Relaxed structures: Ta2Si

One point defect at a time was put into Ta2Si: Si vacancy; Ta vacancy (9-fold site); Si-on-Ta antisite (9-fold site). The perfect cell has 24 atoms. Its lattice was held, and the atoms relaxed.

Ta2Si (Pnma), relaxed in r2SCAN:
{"group": "Pnma", "cell": {"a": 6.721, "b": 3.493, "c": 8.298}, "sites": [["Si", "4c", 0.2474, 0.75, 0.3583], ["Ta", "4c", 0.0394, 0.25, 0.1692], ["Ta", "4c", 0.1405, 0.25, 0.5626]]}

Ta2Si (Pnma), relaxed in PBEsol:
{"group": "Pnma", "cell": {"a": 6.711, "b": 3.463, "c": 8.271}, "sites": [["Si", "4c", 0.2475, 0.75, 0.3583], ["Ta", "4c", 0.0394, 0.25, 0.1686], ["Ta", "4c", 0.1399, 0.25, 0.5632]]}

A neutral Si vacancy in Ta2Si (Pnma), 24-atom cell, relaxed in r2SCAN:
23
Lattice="0 -6.9851 0 6.7209 -3.4926 0 0 3.4926 8.2979" pbc="T T T"
Ta 4.312 -2.619 0.525
Ta 4.388 -6.112 0.657
Si 1.757 -6.112 1.217
Si 1.711 -2.619 1.151
Ta 6.51 -7.896 1.353
Ta 6.51 -4.328 1.353
Ta 3.074 -4.366 2.768
Ta 3.074 -0.873 2.768
Si 5.057 -2.619 2.942
Ta 0.914 -2.619 3.579
Ta 0.904 0.873 3.642
Ta 5.69 -7.787 4.607
Ta 5.69 -4.437 4.607
Si 1.622 -4.346 5.314
Si 1.622 -0.892 5.314
Ta 3.598 -6.112 5.637
Ta 3.656 -2.619 5.575
Ta 0.253 -2.619 6.886
Ta 0.289 0.873 6.88
Si 5.041 -4.335 7.138
Si 5.041 -0.904 7.138
Ta 2.438 -4.331 7.777
Ta 2.438 -0.908 7.777

A neutral Si vacancy in Ta2Si (Pnma), 24-atom cell, relaxed in PBEsol:
23
Lattice="0 -6.9268 0 6.7113 -3.4634 0 0 3.4634 8.2714" pbc="T T T"
Ta 4.303 -2.598 0.526
Ta 4.375 -6.061 0.658
Si 1.711 -2.598 1.15
Si 1.746 -6.061 1.213
Ta 6.495 -7.825 1.35
Ta 6.495 -4.297 1.35
Ta 3.075 -4.337 2.764
Ta 3.075 -0.858 2.764
Si 5.047 -2.598 2.933
Ta 0.91 -2.598 3.566
Ta 0.895 0.866 3.629
Ta 5.688 -7.714 4.591
Ta 5.688 -4.408 4.591
Si 1.622 -4.31 5.298
Si 1.622 -0.885 5.298
Ta 3.651 -2.598 5.545
Ta 3.594 -6.061 5.612
Ta 0.254 -2.598 6.871
Ta 0.29 0.866 6.86
Si 5.035 -4.297 7.112
Si 5.035 -0.898 7.112
Ta 2.439 -4.294 7.75
Ta 2.439 -0.901 7.75

A neutral Ta vacancy (9-fold site) in Ta2Si (Pnma), 24-atom cell, relaxed in r2SCAN:
23
Lattice="0 -6.9851 0 6.7209 -3.4926 0 0 3.4926 8.2979" pbc="T T T"
Ta 4.318 -6.112 0.511
Ta 4.304 -2.619 0.579
Si 1.687 -6.112 1.136
Si 1.688 -2.619 1.167
Ta 6.458 -7.857 1.401
Ta 6.458 -4.367 1.401
Ta 3.069 -4.378 2.699
Ta 3.069 -0.861 2.699
Si 5.061 -6.112 2.954
Si 5.009 -2.619 3.052
Ta 0.874 0.873 3.588
Ta 0.946 -2.619 3.66
Ta 5.761 -7.815 4.701
Ta 5.761 -4.409 4.701
Si 1.738 -4.462 5.293
Si 1.738 -0.777 5.293
Ta 3.621 -2.619 5.611
Ta 0.283 -2.619 6.87
Ta 0.28 0.873 6.92
Si 5.021 -4.412 7.132
Si 5.021 -0.826 7.132
Ta 2.431 -4.382 7.764
Ta 2.431 -0.857 7.764

A neutral Ta vacancy (9-fold site) in Ta2Si (Pnma), 24-atom cell, relaxed in PBEsol:
23
Lattice="0 -6.9268 0 6.7113 -3.4634 0 0 3.4634 8.2714" pbc="T T T"
Ta 4.308 -6.061 0.507
Ta 4.289 -2.598 0.586
Si 1.684 -6.061 1.132
Si 1.68 -2.598 1.173
Ta 6.443 -7.793 1.391
Ta 6.443 -4.329 1.391
Ta 3.062 -4.345 2.699
Ta 3.062 -0.85 2.699
Si 5.053 -6.061 2.94
Si 4.996 -2.598 3.044
Ta 0.865 0.866 3.568
Ta 0.944 -2.598 3.653
Ta 5.76 -7.747 4.688
Ta 5.76 -4.375 4.688
Si 1.756 -4.443 5.274
Si 1.756 -0.752 5.274
Ta 3.62 -2.598 5.589
Ta 0.292 -2.598 6.847
Ta 0.274 0.866 6.9
Si 5.008 -4.388 7.102
Si 5.008 -0.807 7.102
Ta 2.428 -4.348 7.738
Ta 2.428 -0.847 7.738

A neutral Si-on-Ta antisite (9-fold site) in Ta2Si (Pnma), 24-atom cell, relaxed in r2SCAN:
24
Lattice="0 -6.9851 0 6.7209 -3.4926 0 0 3.4926 8.2979" pbc="T T T"
Ta 4.332 -6.112 0.498
Ta 4.311 -2.619 0.596
Si 1.724 -6.112 1.191
Si 1.695 -2.619 1.202
Ta 6.495 -7.878 1.44
Ta 6.495 -4.345 1.44
Ta 3.135 -4.365 2.701
Ta 3.135 -0.874 2.701
Si 5.16 -6.112 2.863
Si 5.087 -2.619 3.058
Ta 0.976 -2.619 3.695
Ta 0.975 0.873 3.671
Ta 5.717 -7.787 4.708
Si 3.578 -6.112 4.734
Ta 5.717 -4.437 4.708
Si 1.603 -4.378 5.42
Si 1.603 -0.861 5.42
Ta 3.615 -2.619 5.633
Ta 0.257 -2.619 7
Ta 0.215 0.873 6.997
Si 4.991 -4.434 7.139
Si 4.991 -0.804 7.139
Ta 2.422 -4.381 7.809
Ta 2.422 -0.858 7.809

A neutral Si-on-Ta antisite (9-fold site) in Ta2Si (Pnma), 24-atom cell, relaxed in PBEsol:
24
Lattice="0 -6.9268 0 6.7113 -3.4634 0 0 3.4634 8.2714" pbc="T T T"
Ta 4.323 -6.061 0.495
Ta 4.301 -2.598 0.595
Si 1.722 -6.061 1.181
Si 1.691 -2.598 1.2
Ta 6.482 -7.812 1.426
Ta 6.482 -4.31 1.426
Ta 3.126 -4.329 2.705
Ta 3.126 -0.866 2.705
Si 5.143 -6.061 2.86
Si 5.08 -2.598 3.04
Ta 0.97 -2.598 3.678
Ta 0.972 0.866 3.651
Ta 5.719 -7.726 4.693
Ta 5.719 -4.395 4.693
Si 3.574 -6.061 4.794
Si 1.603 -4.343 5.399
Si 1.603 -0.852 5.399
Ta 3.612 -2.598 5.603
Ta 0.263 -2.598 6.977
Ta 0.211 0.866 6.972
Si 4.981 -4.406 7.107
Si 4.981 -0.789 7.107
Ta 2.425 -4.351 7.776
Ta 2.425 -0.844 7.776
